Relaxed structures: Zr2TaNbTe8

One point defect at a time was put into Zr2TaNbTe8: Zr vacancy; Nb-on-Zr antisite; Te vacancy (site 3 of 4). The perfect cell has 36 atoms. Its lattice was held, and the atoms relaxed.

Zr2TaNbTe8 (P-3m1), relaxed in r2SCAN+D3(BJ):
{"group": "P-3m1", "cell": {"a": 3.822, "c": 27.204}, "sites": [["Nb", "1b", 0, 0, 0.5], ["Ta", "1a", 0, 0, 0], ["Te", "2d", "1/3", "2/3", 0.1827], ["Te", "2d", "1/3", "2/3", 0.4353], ["Te", "2d", "1/3", "2/3", 0.6818], ["Te", "2d", "1/3", "2/3", 0.9359], ["Zr", "2c", 0, 0, 0.2505]]}

Zr2TaNbTe8 (P-3m1), relaxed in rVV10:
{"group": "P-3m1", "cell": {"a": 3.866, "c": 27.351}, "sites": [["Nb", "1b", 0, 0, 0.5], ["Ta", "1a", 0, 0, 0], ["Te", "2d", "1/3", "2/3", 0.1817], ["Te", "2d", "1/3", "2/3", 0.4345], ["Te", "2d", "1/3", "2/3", 0.6812], ["Te", "2d", "1/3", "2/3", 0.935], ["Zr", "2c", 0, 0, 0.2503]]}

A neutral Zr vacancy in Zr2TaNbTe8 (P-3m1), 36-atom cell, relaxed in r2SCAN+D3(BJ):
35
Lattice="5.7325 -3.3096 0 -5.7325 -3.3096 0 0 0 -27.204" pbc="T T T"
Te -3.84 -2.217 -25.704
Te -0.001 -2.187 -25.702
Te 3.838 -2.217 -25.702
Te -3.083 -4.837 -22.143
Te 0.002 -3.562 -22.143
Te -2.651 -1.531 -22.144
Zr -1.909 -3.309 -19.86
Zr 1.912 -3.308 -19.86
Te -1.801 -5.578 -18.288
Te -3.927 -2.267 -18.287
Te 0.001 -2.08 -18.288
Te 0 -4.395 -15.293
Te -1.926 -1.112 -15.292
Te 1.927 -1.112 -15.293
Nb -5.731 -3.309 -13.545
Nb -1.911 -3.31 -13.525
Nb 1.911 -3.309 -13.525
Te -3.828 -2.21 -11.783
Te 0 -2.199 -11.783
Te 3.829 -2.21 -11.783
Te 0 -4.413 -8.734
Te -1.911 -1.104 -8.734
Te 1.911 -1.104 -8.734
Zr -1.911 -3.31 -6.9
Zr 1.91 -3.31 -6.9
Zr 0 0 -6.901
Te -3.822 -2.207 -5.065
Te 0 -2.206 -5.065
Te 3.822 -2.207 -5.065
Te 0 -4.404 -1.974
Te -1.921 -1.109 -1.975
Te 1.918 -1.108 -1.974
Ta -0.003 -0.002 -0.269
Ta -1.91 -3.311 -0.227
Ta 1.911 -3.309 -0.227

A neutral Zr vacancy in Zr2TaNbTe8 (P-3m1), 36-atom cell, relaxed in rVV10:
35
Lattice="5.7994 -3.3483 0 -5.7994 -3.3483 0 0 0 -27.3513" pbc="T T T"
Te -3.88 -2.24 -25.669
Te -0.001 -2.22 -25.668
Te 3.876 -2.239 -25.668
Te -3.481 -4.683 -22.347
Te 0.003 -4.021 -22.347
Te -2.321 -1.34 -22.347
Zr -1.93 -3.349 -20.195
Zr 1.935 -3.346 -20.195
Te -1.819 -5.645 -18.537
Te -3.975 -2.295 -18.538
Te 0.001 -2.101 -18.537
Te -3.852 -4.471 -15.464
Te 0.001 -4.449 -15.464
Te -1.946 -1.124 -15.465
Nb -1.931 -3.349 -13.663
Nb 1.934 -3.346 -13.663
Nb -0.001 0 -13.68
Te -1.927 -5.583 -11.88
Te -3.871 -2.235 -11.882
Te 0.001 -2.226 -11.88
Te 0 -4.464 -8.762
Te -1.934 -1.117 -8.763
Te 1.933 -1.117 -8.762
Zr -1.933 -3.349 -6.891
Zr 1.933 -3.349 -6.891
Zr 0 0 -6.893
Te -3.867 -2.233 -5.019
Te 0 -2.232 -5.019
Te 3.866 -2.233 -5.019
Te -0.001 -4.458 -1.871
Te -1.941 -1.121 -1.872
Te 1.938 -1.12 -1.871
Ta -1.934 -3.348 -0.083
Ta 1.933 -3.349 -0.083
Ta -0.004 -0.002 -0.118

A neutral Nb-on-Zr antisite in Zr2TaNbTe8 (P-3m1), 36-atom cell, relaxed in r2SCAN+D3(BJ):
{"group": "P31m", "cell": {"a": 6.619, "c": 27.204}, "sites": [["Nb", "1a", 0, 0, 0.5007], ["Nb", "1a", 0, 0, 0.7491], ["Nb", "2b", "1/3", "2/3", 0.5007], ["Ta", "1a", 0, 0, 0.9993], ["Ta", "2b", "1/3", "2/3", 0.9994], ["Te", "3c", 0, 0.3269, 0.8162], ["Te", "3c", 0, 0.3333, 0.5653], ["Te", "3c", 0, 0.3333, 0.3183], ["Te", "3c", 0, 0.3333, 0.0635], ["Te", "3c", 0, 0.6666, 0.9353], ["Te", "3c", 0, 0.6666, 0.436], ["Te", "3c", 0, 0.6667, 0.1827], ["Te", "3c", 0, 0.6727, 0.6826], ["Zr", "1a", 0, 0, 0.2506], ["Zr", "2b", "1/3", "2/3", 0.2506], ["Zr", "2b", "1/3", "2/3", 0.7495]]}

A neutral Nb-on-Zr antisite in Zr2TaNbTe8 (P-3m1), 36-atom cell, relaxed in rVV10:
{"group": "P31m", "cell": {"a": 6.697, "c": 27.351}, "sites": [["Nb", "1a", 0, 0, 0.5007], ["Nb", "1a", 0, 0, 0.7493], ["Nb", "2b", "1/3", "2/3", 0.5007], ["Ta", "1a", 0, 0, 0.9993], ["Ta", "2b", "1/3", "2/3", 0.9994], ["Te", "3c", 0, 0.3273, 0.8172], ["Te", "3c", 0, 0.3333, 0.5662], ["Te", "3c", 0, 0.3333, 0.319], ["Te", "3c", 0, 0.3333, 0.0644], ["Te", "3c", 0, 0.6666, 0.9344], ["Te", "3c", 0, 0.6666, 0.4351], ["Te", "3c", 0, 0.6667, 0.1818], ["Te", "3c", 0, 0.6723, 0.6821], ["Zr", "1a", 0, 0, 0.2504], ["Zr", "2b", "1/3", "2/3", 0.2504], ["Zr", "2b", "1/3", "2/3", 0.7497]]}

A neutral Te vacancy (site 3 of 4) in Zr2TaNbTe8 (P-3m1), 36-atom cell, relaxed in r2SCAN+D3(BJ) (doubtful: the cells may differ in a second way, such as a distortion that only some of them made, so their differences needn't come from the stated change):
35
Lattice="5.7325 -3.3096 0 -5.7325 -3.3096 0 0 0 -27.204" pbc="T T T"
Ta -1.567 -3.511 -27.172
Te -3.751 -2.25 -25.698
Te 3.713 -2.237 -25.399
Te -0.031 -2.102 -25.399
Te 0.076 -4.46 -22.281
Te 3.667 -4.46 -22.265
Te -3.861 -4.26 -22.265
Zr -1.709 -3.429 -20.493
Zr 5.46 -3.426 -20.489
Zr 1.873 -3.02 -20.489
Te -0.038 -2.187 -18.529
Te 3.783 -2.187 -18.529
Te 0.001 -4.416 -15.324
Te -1.913 -1.105 -15.328
Te 1.908 -1.105 -15.328
Nb -1.919 -3.308 -13.563
Nb 1.914 -3.315 -13.562
Nb 0.003 -0.004 -13.562
Te -3.822 -2.209 -11.803
Te 0 -2.211 -11.81
Te 3.823 -2.209 -11.81
Te 0.02 -4.428 -8.639
Te -1.89 -1.118 -8.639
Te 1.931 -1.118 -8.639
Zr -1.888 -3.326 -6.797
Zr 1.931 -3.326 -6.796
Zr 0.021 -0.014 -6.796
Te -3.797 -2.224 -4.959
Te 0.022 -2.218 -4.951
Te 3.84 -2.224 -4.951
Te 0.074 -4.459 -1.928
Te -3.787 -4.344 -1.66
Te -1.955 -1.172 -1.66
Ta -0.193 -6.478 -0.045
Ta 1.69 -3.218 -0.045

A neutral Te vacancy (site 3 of 4) in Zr2TaNbTe8 (P-3m1), 36-atom cell, relaxed in rVV10 (doubtful: the cells may differ in a second way, such as a distortion that only some of them made, so their differences needn't come from the stated change):
35
Lattice="5.7994 -3.3483 0 -5.7994 -3.3483 0 0 0 -27.3513" pbc="T T T"
Ta -1.587 -3.551 -27.312
Te -3.796 -2.276 -25.808
Te 3.761 -2.263 -25.501
Te -0.029 -2.131 -25.501
Te 0.079 -4.513 -22.409
Te 3.712 -4.513 -22.388
Te -3.904 -4.31 -22.388
Zr -1.72 -3.475 -20.587
Zr 5.521 -3.47 -20.583
Zr 1.897 -3.051 -20.583
Te -0.037 -2.214 -18.591
Te 3.829 -2.214 -18.591
Te 0.004 -4.47 -15.452
Te -3.869 -4.461 -15.446
Te -1.94 -1.12 -15.446
Nb -1.929 -3.354 -13.651
Nb 1.928 -3.35 -13.649
Nb 5.796 -3.348 -13.649
Te -3.865 -2.236 -11.861
Te -0.001 -2.234 -11.862
Te 3.864 -2.235 -11.862
Te 0.019 -4.478 -8.714
Te -1.916 -1.13 -8.712
Te 1.951 -1.129 -8.712
Zr -1.911 -3.364 -6.84
Zr 1.951 -3.363 -6.839
Zr 0.019 -0.013 -6.839
Te -3.842 -2.249 -4.971
Te 0.02 -2.241 -4.96
Te 3.881 -2.25 -4.96
Te 0.073 -4.509 -1.959
Te -3.831 -4.398 -1.69
Te -1.976 -1.185 -1.69
Ta -0.194 -6.557 -0.039
Ta 1.713 -3.255 -0.039
